Computed properties of Mg3Hf2ZrIr3In3 (Imm2)

Mg3Hf2ZrIr3In3 was derived from MgZrIrIn (F-43m) by replacing 66.7% of the Zr by Hf in an ordered pattern.

Structure relaxed by HSE06 in our DFT code. Relaxed separately: r2SCAN (our DFT code) and the machine-learned potential MACE-MPA-0+D3(BJ).

Computing times, on virtual CPUs of a shared AMD EPYC server
Method | k-points | One run
HSE06 (our DFT code) | 4×4×4 | 87 s on 4 CPUs
r2SCAN (our DFT code) | 5×5×5 | 1.8 min on 1 CPU
HLE17 (VASP) | 5×5×5 | not given
MACE-MPA-0+D3(BJ) | n/a | under 1 s on 1 CPU
One run is the wall time to compute the 12-atom cell from scratch, at fixed geometry with those k-points, plus any analysis of its bands, orbitals and charges, which differs between methods. Semilocal runs correct the energies, forces and stresses of HSE06 (our DFT code) for a coarse k-mesh, and a single run's time leaves them out.

Spin-orbit coupling is left out of the properties listed below, though the crystal holds Ir. The HSE06 k-mesh is coarse, which can put its gap about 0.05 eV off.

Property | HSE06 | r2SCAN | MACE-MPA-0+D3(BJ)
Band gap (eV) | 1.15 | 0.91 | n/a
Formation energy (eV/atom) | −0.588 | −0.544 | −0.453
Volume per atom (Å³) | 17.68 | 17.77 | 17.45
Bulk modulus (GPa) | n/a | n/a | 163
Shear modulus (GPa) | n/a | n/a | 61
Debye temperature from elasticity (K) | n/a | n/a | 296

In HSE06 the gap is indirect. HLE17 in the program VASP disagrees on the band gap, giving 0.44 eV.

At 0 K, HSE06 finds no imaginary vibration at the zone centre.

The crystal is orthorhombic (Imm2). Its primitive cell in extended XYZ format, in Å:
12
Lattice="2.321 -3.2823 2.321 4.6422 0 -4.6422 4.6421 6.5648 -0.0001" pbc="T T T"
Mg 11.603 3.282 -2.32
Mg 6.962 3.283 -2.319
Mg 4.646 0 -0.004
Hf 9.284 4.922 -2.323
Hf 6.965 1.643 0.001
Zr 2.32 1.641 0.001
In 4.639 1.641 -2.318
In 2.325 -1.637 0.001
In 9.283 1.637 -2.326
Ir 4.655 3.292 0.001
Ir 6.951 0 -2.309
Ir 9.283 3.273 -0.013